Relaxed structures: In4Sb3As

One point defect at a time was put into In4Sb3As: As-on-In antisite; As vacancy; As-on-Sb antisite. The perfect cell has 32 atoms. Its lattice was held, and the atoms relaxed.

In4Sb3As (P-43m), relaxed in PBE:
{"group": "P-43m", "cell": {"a": 6.526}, "sites": [["As", "1b", 0.5, 0.5, 0.5], ["In", "4e", 0.2586, 0.2586, 0.2586], ["Sb", "3d", 0, 0, 0.5]]}

A neutral As-on-In antisite in In4Sb3As (P-43m), 32-atom cell, spin-polarized, relaxed in PBE:
{"group": "R3m", "cell": {"a": 18.459, "c": 11.304}, "sites": [["As", "3a", 0, 0, 0.7482], ["As", "3a", 0, 0, 0.9933], ["As", "9b", 0.167, 0.334, 0.0836], ["In", "9b", 0.0803, 0.1606, 0.6686], ["In", "9b", 0.1672, 0.3345, 0.3256], ["In", "9b", 0.1712, 0.0856, 0.3389], ["In", "18c", 0.007, 0.2519, 0.0019], ["Sb", "9b", 0.0839, 0.1678, 0.4163], ["Sb", "9b", 0.1615, 0.0808, 0.0846], ["Sb", "18c", 0.0017, 0.2513, 0.749]]}

A neutral As vacancy in In4Sb3As (P-43m), 32-atom cell, relaxed in PBE:
31
Lattice="6.5263 6.5263 6.5263 -6.5263 -6.5263 6.5263 6.5263 -6.5263 -6.5263" pbc="T T T"
In 6.818 -6.173 -6.167
In 3.243 -6.705 -3.208
In 6.465 -3.226 -3.214
Sb 1.65 -4.963 -1.55
As 4.915 -1.626 -1.62
Sb 8.137 -4.809 -1.523
In 9.998 -2.782 -0.467
In 3.245 -9.603 -0.035
In 6.363 -6.489 -0.004
In 3.363 -3.213 -0.033
In 6.466 -0.033 -0.02
Sb 8.137 -1.725 1.562
Sb 4.734 1.597 1.604
Sb 1.605 -8.064 1.72
Sb 1.649 -1.695 1.715
Sb 11.26 1.675 1.683
Sb 4.684 -5.046 1.8
In 6.818 2.919 2.926
In 6.364 -3.243 3.242
In -3.16 -6.565 3.319
In -0.165 -3.288 3.289
In 3.243 -0.039 3.458
In 3.452 -6.984 3.739
Sb 1.604 -4.966 4.817
Sb 8.176 -4.818 4.835
As -1.625 -1.625 4.906
As 4.901 -1.626 4.906
In 3.245 -3.212 6.357
In 6.362 -0.01 6.57
Sb 4.684 1.796 8.01
Sb 1.65 -1.556 8.098

A neutral As-on-Sb antisite in In4Sb3As (P-43m), 32-atom cell, relaxed in PBE:
{"group": "I-42m", "cell": {"a": 13.053, "c": 13.053}, "sites": [["As", "2b", 0, 0, 0.5], ["As", "8i", 0.2477, 0.2477, 0.4999], ["In", "8i", 0.1228, 0.1228, 0.6155], ["In", "8i", 0.1305, 0.1305, 0.1203], ["In", "16j", 0.1295, 0.37, 0.8784], ["Sb", "2a", 0, 0, 0], ["Sb", "4c", 0, 0.5, 0], ["Sb", "16j", 0, 0.2483, 0.2513]]}
